Relaxed structures: K2ZnTe2

In K2ZnTe2, every Te atom was replaced by S or Se. Each began in the structure of K2ZnTe2, and the atoms and the lattice relaxed within its symmetry.

K2ZnTe2 (Ibam), relaxed in HSE06 (our DFT code):
{"group": "Ibam", "cell": {"a": 7.342, "b": 14.116, "c": 6.988}, "sites": [["K", "8j", 0.1818, 0.3589, 0.5], ["Te", "8j", 0.1932, 0.1064, 0.5], ["Zn", "4a", 0, 0, 0.25]]}

K2ZnTe2 (Ibam), relaxed in PBEsol (our DFT code):
{"group": "Ibam", "cell": {"a": 7.213, "b": 13.931, "c": 6.889}, "sites": [["K", "8j", 0.1839, 0.3597, 0.5], ["Te", "8j", 0.194, 0.1074, 0.5], ["Zn", "4a", 0, 0, 0.25]]}

K2ZnTe2 (Ibam), relaxed in r2SCAN (our DFT code):
{"group": "Ibam", "cell": {"a": 7.292, "b": 14.095, "c": 6.946}, "sites": [["K", "8j", 0.184, 0.3591, 0.5], ["Te", "8j", 0.1941, 0.1066, 0.5], ["Zn", "4a", 0, 0, 0.25]]}

K2ZnTe2 (Ibam), relaxed in TM (VASP):
{"group": "Ibam", "cell": {"a": 7.19, "b": 13.945, "c": 6.835}, "sites": [["K", "8j", 0.1874, 0.3604, 0.5], ["Te", "8j", 0.1957, 0.1082, 0.5], ["Zn", "4a", 0, 0, 0.25]]}

K2ZnTe2 (Ibam), relaxed in vdW-DF2 (SIESTA):
{"group": "Ibam", "cell": {"a": 7.489, "b": 14.307, "c": 7.214}, "sites": [["K", "8j", 0.1801, 0.3601, 0.5], ["Te", "8j", 0.201, 0.1109, 0.5], ["Zn", "4a", 0, 0, 0.25]]}

K2ZnS2 (Ibam), relaxed in HSE06 (our DFT code):
{"group": "Ibam", "cell": {"a": 6.76, "b": 12.654, "c": 6.212}, "sites": [["K", "8j", 0.1663, 0.3543, 0.5], ["S", "8j", 0.1883, 0.1018, 0.5], ["Zn", "4a", 0, 0, 0.25]]}

K2ZnS2 (Ibam), relaxed in TM (VASP):
{"group": "Ibam", "cell": {"a": 6.625, "b": 12.602, "c": 6.098}, "sites": [["K", "8j", 0.1713, 0.3551, 0.5], ["S", "8j", 0.1902, 0.1035, 0.5], ["Zn", "4a", 0, 0, 0.25]]}

K2ZnSe2 (Ibam), relaxed in HSE06 (our DFT code):
{"group": "Ibam", "cell": {"a": 6.977, "b": 13.204, "c": 6.492}, "sites": [["K", "8j", 0.1725, 0.3561, 0.5], ["Se", "8j", 0.1905, 0.1039, 0.5], ["Zn", "4a", 0, 0, 0.25]]}

K2ZnSe2 (Ibam), relaxed in TM (VASP):
{"group": "Ibam", "cell": {"a": 6.83, "b": 13.102, "c": 6.373}, "sites": [["K", "8j", 0.178, 0.3572, 0.5], ["Se", "8j", 0.1927, 0.1057, 0.5], ["Zn", "4a", 0, 0, 0.25]]}

K2ZnSe2 (Ibam), relaxed in vdW-DF2 (SIESTA):
{"group": "Ibam", "cell": {"a": 7.154, "b": 13.347, "c": 6.69}, "sites": [["K", "8j", 0.1667, 0.3561, 0.5], ["Se", "8j", 0.1982, 0.1073, 0.5], ["Zn", "4a", 0, 0, 0.25]]}

K2ZnSe2 (Ibam), held on the lattice of K2ZnTe2, relaxed in HSE06 (our DFT code):
{"group": "Ibam", "cell": {"a": 7.342, "b": 14.115, "c": 6.988}, "sites": [["K", "8j", 0.1918, 0.3597, 0.5], ["Se", "8j", 0.176, 0.0965, 0.5], ["Zn", "4a", 0, 0, 0.25]]}

K2ZnSe2 (Ibam), held on the lattice of K2ZnTe2, relaxed in PBEsol (our DFT code):
{"group": "Ibam", "cell": {"a": 7.213, "b": 13.931, "c": 6.889}, "sites": [["K", "8j", 0.192, 0.3601, 0.5], ["Se", "8j", 0.177, 0.0972, 0.5], ["Zn", "4a", 0, 0, 0.25]]}

K2ZnSe2 (Ibam), held on the lattice of K2ZnTe2, relaxed in r2SCAN (our DFT code):
{"group": "Ibam", "cell": {"a": 7.292, "b": 14.095, "c": 6.946}, "sites": [["K", "8j", 0.1917, 0.3599, 0.5], ["Se", "8j", 0.1767, 0.0966, 0.5], ["Zn", "4a", 0, 0, 0.25]]}

K2ZnSe2 (Ibam), held on the lattice of K2ZnTe2, relaxed in TM (VASP):
{"group": "Ibam", "cell": {"a": 7.189, "b": 13.949, "c": 6.836}, "sites": [["K", "8j", 0.1924, 0.3602, 0.5], ["Se", "8j", 0.1795, 0.0982, 0.5], ["Zn", "4a", 0, 0, 0.25]]}
